Relaxed structures: In2Al5As6Sb

The amount of Si in In2Al5As6Sb was varied, by putting it in place of one As atom (site 3 of 6) in cells of 56 and 14 atoms. In each cell the atoms and the lattice relaxed.

In2Al5As6Sb (R3m), relaxed in r2SCAN+D3(BJ):
{"group": "R3m", "cell": {"a": 4.118, "c": 71.134}, "sites": [["Al", "3a", 0, 0, 0.2879], ["Al", "3a", 0, 0, 0.4236], ["Al", "3a", 0, 0, 0.7117], ["Al", "3a", 0, 0, 0.8589], ["Al", "3a", 0, 0, 0.9999], ["As", "3a", 0, 0, 0.0343], ["As", "3a", 0, 0, 0.1818], ["As", "3a", 0, 0, 0.3224], ["As", "3a", 0, 0, 0.6107], ["As", "3a", 0, 0, 0.7462], ["As", "3a", 0, 0, 0.8931], ["In", "3a", 0, 0, 0.145], ["In", "3a", 0, 0, 0.5737], ["Sb", "3a", 0, 0, 0.4606]]}

In2Al5As6Sb (R3m), relaxed in HSE06:
{"group": "R3m", "cell": {"a": 4.143, "c": 71.409}, "sites": [["Al", "3a", 0, 0, 0.2879], ["Al", "3a", 0, 0, 0.4237], ["Al", "3a", 0, 0, 0.7118], ["Al", "3a", 0, 0, 0.8588], ["Al", "3a", 0, 0, 0.9999], ["As", "3a", 0, 0, 0.0344], ["As", "3a", 0, 0, 0.1817], ["As", "3a", 0, 0, 0.3224], ["As", "3a", 0, 0, 0.6106], ["As", "3a", 0, 0, 0.7464], ["As", "3a", 0, 0, 0.8932], ["In", "3a", 0, 0, 0.1449], ["In", "3a", 0, 0, 0.5736], ["Sb", "3a", 0, 0, 0.4607]]}

In2Al5As6Sb (R3m), relaxed in HISS:
{"group": "R3m", "cell": {"a": 4.122, "c": 71.072}, "sites": [["Al", "3a", 0, 0, 0.0002], ["Al", "3a", 0, 0, 0.1412], ["Al", "3a", 0, 0, 0.2882], ["Al", "3a", 0, 0, 0.5762], ["Al", "3a", 0, 0, 0.7122], ["As", "3a", 0, 0, 0.1068], ["As", "3a", 0, 0, 0.2536], ["As", "3a", 0, 0, 0.3895], ["As", "3a", 0, 0, 0.6776], ["As", "3a", 0, 0, 0.8183], ["As", "3a", 0, 0, 0.9656], ["In", "3a", 0, 0, 0.4265], ["In", "3a", 0, 0, 0.8551], ["Sb", "3a", 0, 0, 0.5391]]}

Si substituting for As (site 3 of 6) in In2Al5As6Sb (R3m), 4.17% Si, relaxed in r2SCAN:
56
Lattice="-4.1238 -7.1426 -0.0003 4.1238 -7.1426 0 -4.123 -2.3804 23.9161" pbc="T T T"
As -2.062 -3.571 2.443
As -2.062 -10.715 2.455
As -4.125 -7.142 2.455
As 0.001 -7.142 2.455
Al 0.002 -9.525 3.214
Al 2.062 -5.952 3.222
Al -2.062 -5.95 3.214
Al -0.002 -2.382 3.214
As 0.004 -9.525 5.688
As 2.062 -5.952 5.698
As -2.061 -5.948 5.688
As -0.003 -2.382 5.688
Al -2.062 -8.333 6.435
Al 0.001 -11.904 6.459
Al 2.062 -8.334 6.459
Al 0 -4.761 6.459
Sb -0.001 -11.905 9.12
Sb -2.063 -8.333 9.087
Sb 2.062 -8.333 9.121
Sb 0 -4.762 9.121
In -2.062 -10.699 10.442
In -4.111 -7.15 10.442
In -0.013 -7.15 10.441
In -2.063 -3.572 10.454
As -2.06 -10.708 13.046
As -4.118 -7.144 13.046
As -0.003 -7.144 13.044
As -2.06 -3.57 13.064
Al -2.061 -13.094 13.825
Al -4.118 -9.52 13.834
Al -0.003 -9.52 13.834
Al -2.06 -5.956 13.834
Si -2.062 -13.095 16.23
As -4.15 -9.539 16.273
As 0.027 -9.539 16.273
As -2.062 -5.921 16.273
In -2.062 -8.333 17.221
In -4.052 -11.945 17.262
In -6.186 -8.251 17.262
In -4.195 -4.803 17.262
As -4.131 -11.9 19.91
As -6.185 -8.342 19.91
As -2.061 -8.333 19.881
As -4.116 -4.757 19.91
Al -4.123 -14.285 20.652
Al -6.185 -10.714 20.669
Al -2.061 -10.714 20.652
Al -4.124 -7.142 20.652
As -4.126 -14.286 23.127
As -6.185 -10.713 23.141
As -2.061 -10.71 23.127
As -4.12 -7.144 23.127
Al -2.061 -13.094 23.886
Al -4.122 -9.523 23.898
Al 0 -9.522 23.898
Al -2.061 -5.953 23.898

Si substituting for As (site 3 of 6) in In2Al5As6Sb (R3m), 4.17% Si, relaxed in PBEsol:
56
Lattice="-4.117 -7.1306 -0.0001 4.1168 -7.1306 0 -4.1166 -2.3767 23.8502" pbc="T T T"
As -2.059 -3.565 2.435
As -2.059 -10.698 2.45
As -4.118 -7.13 2.45
As 0.001 -7.13 2.45
Al 0.003 -9.509 3.204
Al -2.058 -5.939 3.204
Al 2.058 -5.942 3.215
Al -0.003 -2.378 3.205
As 0.004 -9.51 5.676
As -2.058 -5.938 5.676
As 2.058 -5.942 5.688
As -0.004 -2.379 5.676
Al 0.001 -11.884 6.446
Al -2.058 -8.319 6.417
Al 2.058 -8.32 6.446
Al -0.001 -4.753 6.446
Sb 0 -11.884 9.101
Sb -2.06 -8.32 9.062
Sb 2.058 -8.317 9.102
Sb 0.001 -4.755 9.102
In -2.058 -10.68 10.414
In -4.103 -7.138 10.414
In -0.016 -7.14 10.414
In -2.057 -3.565 10.427
As -2.058 -10.691 13.01
As -4.112 -7.133 13.01
As -0.004 -7.133 13.01
As -2.058 -3.565 13.029
Al -2.058 -13.073 13.781
Al -4.112 -9.505 13.794
Al -0.004 -9.505 13.793
Al -2.058 -5.947 13.793
Si -2.059 -13.073 16.184
As -4.147 -9.525 16.235
As 0.031 -9.525 16.235
As -2.058 -5.907 16.235
In -4.043 -11.927 17.216
In -2.058 -8.319 17.166
In -6.175 -8.234 17.216
In -4.191 -4.796 17.215
As -2.058 -8.319 19.816
As -4.124 -11.88 19.851
As -6.175 -8.328 19.851
As -4.109 -4.749 19.851
Al -4.118 -14.262 20.588
Al -6.175 -10.696 20.608
Al -2.058 -10.695 20.588
Al -4.116 -7.131 20.588
As -4.12 -14.263 23.061
As -6.175 -10.696 23.077
As -2.058 -10.692 23.061
As -4.113 -7.132 23.061
Al -2.058 -13.073 23.815
Al -4.116 -9.507 23.83
Al -0.001 -9.507 23.83
Al -2.058 -5.943 23.83

Si substituting for As (site 3 of 6) in In2Al5As6Sb (R3m), 4.17% Si, relaxed in r2SCAN+D3(BJ):
56
Lattice="-4.1035 -7.1075 0 4.1035 -7.1075 0 -4.1036 -2.3692 23.8101" pbc="T T T"
As -2.052 -10.663 2.444
As -4.105 -7.107 2.444
As 0.001 -7.107 2.444
As -2.052 -3.554 2.431
Al 0.002 -9.478 3.198
Al -2.052 -5.92 3.198
Al 2.052 -5.923 3.207
Al -0.002 -2.37 3.198
As 0.003 -9.479 5.661
As -2.052 -5.919 5.661
As 2.052 -5.923 5.671
As -0.003 -2.371 5.661
Al 0.001 -11.845 6.427
Al -2.052 -8.292 6.403
Al 2.052 -8.293 6.427
Al -0.001 -4.738 6.427
Sb -2.052 -8.292 9.041
Sb 0 -11.846 9.076
Sb 2.052 -8.291 9.076
Sb 0.001 -4.739 9.076
In -2.052 -10.646 10.398
In -4.09 -7.115 10.398
In -0.013 -7.115 10.397
In -2.052 -3.554 10.41
As -2.052 -10.656 12.989
As -4.099 -7.11 12.989
As -0.005 -7.11 12.989
As -2.052 -3.554 13.008
Al -2.052 -13.031 13.762
Al -4.1 -9.475 13.773
Al -0.004 -9.474 13.772
Al -2.052 -5.928 13.772
Si -2.052 -13.031 16.156
As -4.131 -9.493 16.202
As 0.028 -9.493 16.202
As -2.052 -5.891 16.202
In -2.052 -8.292 17.148
In -4.032 -11.887 17.191
In -6.155 -8.209 17.191
In -4.176 -4.78 17.19
As -4.111 -11.841 19.825
As -6.155 -8.301 19.825
As -2.052 -8.292 19.794
As -4.096 -4.734 19.825
Al -4.104 -14.215 20.561
Al -6.156 -10.661 20.579
Al -2.052 -10.661 20.561
Al -4.104 -7.107 20.561
As -4.107 -14.217 23.026
As -6.155 -10.661 23.04
As -2.052 -10.658 23.025
As -4.101 -7.109 23.025
Al -2.052 -13.031 23.779
Al -4.103 -9.476 23.792
Al -0.001 -9.476 23.792
Al -2.052 -5.924 23.792

Si substituting for As (site 3 of 6) in In2Al5As6Sb (R3m), 4.17% Si, relaxed in HSE06:
56
Lattice="-4.1238 -7.1426 -0.0004 4.1238 -7.1426 0 -4.1228 -2.3803 23.9324" pbc="T T T"
As -2.062 -3.571 2.443
As -2.062 -10.715 2.454
As -4.125 -7.142 2.454
As 0.001 -7.142 2.454
Al 0.002 -9.524 3.211
Al 2.062 -5.952 3.22
Al -2.062 -5.95 3.211
Al -0.002 -2.382 3.211
As 0.004 -9.525 5.692
As 2.062 -5.952 5.702
As -2.061 -5.948 5.692
As -0.002 -2.382 5.692
Al -2.061 -8.333 6.438
Al 0.001 -11.904 6.459
Al 2.063 -8.334 6.461
Al 0 -4.761 6.461
Sb -0.002 -11.905 9.126
Sb -2.062 -8.333 9.095
Sb 2.062 -8.334 9.128
Sb -0.001 -4.762 9.128
In -2.062 -10.7 10.463
In -4.112 -7.15 10.463
In -0.012 -7.15 10.462
In -2.064 -3.572 10.476
As -2.06 -10.71 13.058
As -4.119 -7.143 13.058
As -0.001 -7.143 13.057
As -2.059 -3.57 13.079
Al -2.061 -13.094 13.859
Al -4.116 -9.519 13.858
Al -0.003 -9.519 13.858
Al -2.06 -5.957 13.858
Si -2.063 -13.095 16.255
As -4.15 -9.539 16.291
As 0.028 -9.539 16.291
As -2.061 -5.92 16.291
In -2.061 -8.333 17.226
In -4.052 -11.945 17.264
In -6.185 -8.25 17.264
In -4.196 -4.803 17.262
As -4.131 -11.899 19.915
As -6.185 -8.342 19.915
As -2.061 -8.333 19.887
As -4.115 -4.757 19.914
Al -4.122 -14.284 20.658
Al -6.185 -10.714 20.676
Al -2.061 -10.715 20.658
Al -4.124 -7.141 20.658
As -4.126 -14.286 23.138
As -2.061 -10.71 23.139
As -4.12 -7.144 23.139
As -6.185 -10.713 23.154
Al -2.061 -13.094 23.896
Al -4.122 -9.522 23.908
Al 0 -9.522 23.908
Al -2.061 -5.953 23.908

Si substituting for As (site 3 of 6) in In2Al5As6Sb (R3m), 16.7% Si, spin-polarized, relaxed in r2SCAN:
14
Lattice="2.0456 3.543 0 4.0911 0 0 -0.0002 2.3619 -24.1853" pbc="T T T"
As 4.091 2.362 -21.716
Al 2.045 3.543 -20.947
As 2.045 3.543 -18.464
Al 4.091 4.724 -17.694
Sb 4.091 4.724 -15.02
In 4.091 2.362 -13.603
As 4.091 2.362 -11.016
Al 2.045 3.543 -10.186
Si 2.046 3.543 -7.749
In 2.046 1.181 -6.68
As 2.046 1.181 -4.027
Al 4.091 2.362 -3.265
As 4.091 2.362 -0.782
Al 2.046 3.543 -0.012

Si substituting for As (site 3 of 6) in In2Al5As6Sb (R3m), 16.7% Si, spin-polarized, relaxed in PBEsol:
14
Lattice="2.0399 3.5335 0 4.0801 -0.0001 0 -0.0005 2.3554 -24.1487" pbc="T T T"
As 4.079 2.355 -21.689
Al 2.039 3.533 -20.92
As 2.039 3.533 -18.438
Al 4.079 4.711 -17.668
Sb 4.08 4.711 -14.997
In 4.08 2.356 -13.565
As 4.08 2.356 -10.986
Al 2.04 3.534 -10.155
Si 2.04 3.533 -7.724
In 2.04 1.178 -6.675
As 2.04 1.178 -4.033
Al 4.08 2.355 -3.27
As 4.08 2.355 -0.789
Al 2.04 3.533 -0.02

Si substituting for As (site 3 of 6) in In2Al5As6Sb (R3m), 16.7% Si, spin-polarized, relaxed in r2SCAN+D3(BJ):
14
Lattice="2.0354 3.5254 0 4.0707 0 0 -0.0002 2.3502 -24.0829" pbc="T T T"
As 4.071 2.35 -21.625
Al 2.035 3.525 -20.86
As 2.035 3.525 -18.387
Al 4.071 4.7 -17.622
Sb 4.071 4.7 -14.962
In 4.071 2.35 -13.544
As 4.071 2.35 -10.968
Al 2.035 3.525 -10.142
Si 2.035 3.525 -7.715
In 2.035 1.175 -6.647
As 2.035 1.175 -4.007
Al 4.071 2.35 -3.25
As 4.071 2.35 -0.778
Al 2.035 3.525 -0.012

Si substituting for As (site 3 of 6) in In2Al5As6Sb (R3m), 16.7% Si, spin-polarized, relaxed in HSE06:
14
Lattice="2.0473 3.546 0 4.0946 0 0 -0.0002 2.3639 -24.1873" pbc="T T T"
Al 0 2.364 -24.182
As 4.094 2.364 -21.706
Al 2.047 3.546 -20.932
As 2.047 3.546 -18.453
Al 4.094 4.728 -17.679
Sb 4.094 4.728 -15.017
In 4.094 2.364 -13.639
As 4.095 2.364 -11.045
Al 2.047 3.546 -10.223
Si 2.047 3.546 -7.778
In 2.047 1.182 -6.665
As 2.047 1.182 -4.021
Al 4.095 2.364 -3.249
As 4.095 2.364 -0.771

Si substituting for As (site 3 of 6) in In2Al5As6Sb (R3m), 16.7% Si, spin-polarized, relaxed in HISS:
14
Lattice="2.0383 3.5304 0 4.0765 0 0 -0.0002 2.3535 -24.0761" pbc="T T T"
Al 0 2.353 -24.072
As 4.076 2.354 -21.604
Al 2.038 3.53 -20.833
As 2.038 3.53 -18.363
Al 4.076 4.707 -17.593
Sb 4.076 4.707 -14.939
In 4.076 2.354 -13.577
As 4.076 2.354 -11.002
Al 2.038 3.53 -10.18
Si 2.038 3.53 -7.741
In 2.038 1.177 -6.633
As 2.038 1.177 -4.006
Al 4.077 2.354 -3.239
As 4.077 2.354 -0.769
